Crystal record: Mo4Rh3Pt (Cmm2)

Mo4Rh3Pt was built from Mo4Ir3Pt (Cmm2; itself made from MoIr by substitution) by replacing Ir by Rh.

How was it computed?
Structure relaxed by r2SCAN in a DFT program. Relaxed separately: the hybrid HSE06 and PBEsol.

Computing times, on virtual CPUs of a shared Intel Xeon server
Method | k-points | One run
r2SCAN | 8×8×8 | 4.1 min on 1 CPU
PBEsol | 8×8×8 | 2.6 min on 1 CPU
r2SCAN+SOC | 8×8×8 | 3.1 min on 4 CPUs
HSE06 | 7×7×7 | 2.3 min on 8 CPUs
One run is the wall time to compute the 8-atom cell from scratch, at fixed geometry with those k-points, plus any analysis of its bands, orbitals and charges, which differs between methods.

The resistivity is only the part that phonons cause in a perfect, ordered crystal, by the Boltzmann equation with harmonic phonons and no thermal expansion. In tests, half of 74 compounds measured 1.1 to 2 times r2SCAN's value, or 1.2 to 2.1 times PBEsol's, in part from their defects. A quarter measured more, carbides often several times as much, and a few about a third less than was computed. Spin-orbit coupling is left out, and can matter with Pt: in tests with Ta, W, Re, Ir and Pt, leaving it out put the resistivity 4 to 36% low. The mean over directions is the inverse of the mean conductivity, and is near a polycrystal's value. HSE06 tends to make a metal's bands too wide and its moments too large, so a GGA is often nearer to measurement.

Where are the atoms?
The crystal is orthorhombic (Cmm2). Its primitive cell in POSCAR format:
Mo4Rh3Pt
1.0
2.7328 -4.4202 0
2.7328 4.4202 0
0 0 4.8451
Mo Rh Pt
4 3 1
Direct
0.7435 0.7435 0.17
0.5 0 0.8321
0.2565 0.2565 0.17
0 0.5 0.8321
0.7504 0.2496 0.3277
0.5 0.5 0.6714
0.2496 0.7504 0.3277
0 0 0.669

What is known of its stability?
At 0 K, r2SCAN finds no imaginary vibration in a supercell of 96 atoms.

What does the calculation predict?
Property | r2SCAN | HSE06 | PBEsol
Formation energy (eV/atom) | −0.253 | −0.284 | −0.275
Volume per atom (Å³) | 14.63 | 14.38 | 14.40
Resistivity from phonons at 300 K (mean over directions), in μΩ cm | 13.1 | n/a | 11.1
Bulk modulus (GPa) | n/a | n/a | 299

It has no band gap in r2SCAN, and the states at the Fermi level are mainly Mo d and Rh d. It has none in HSE06 either.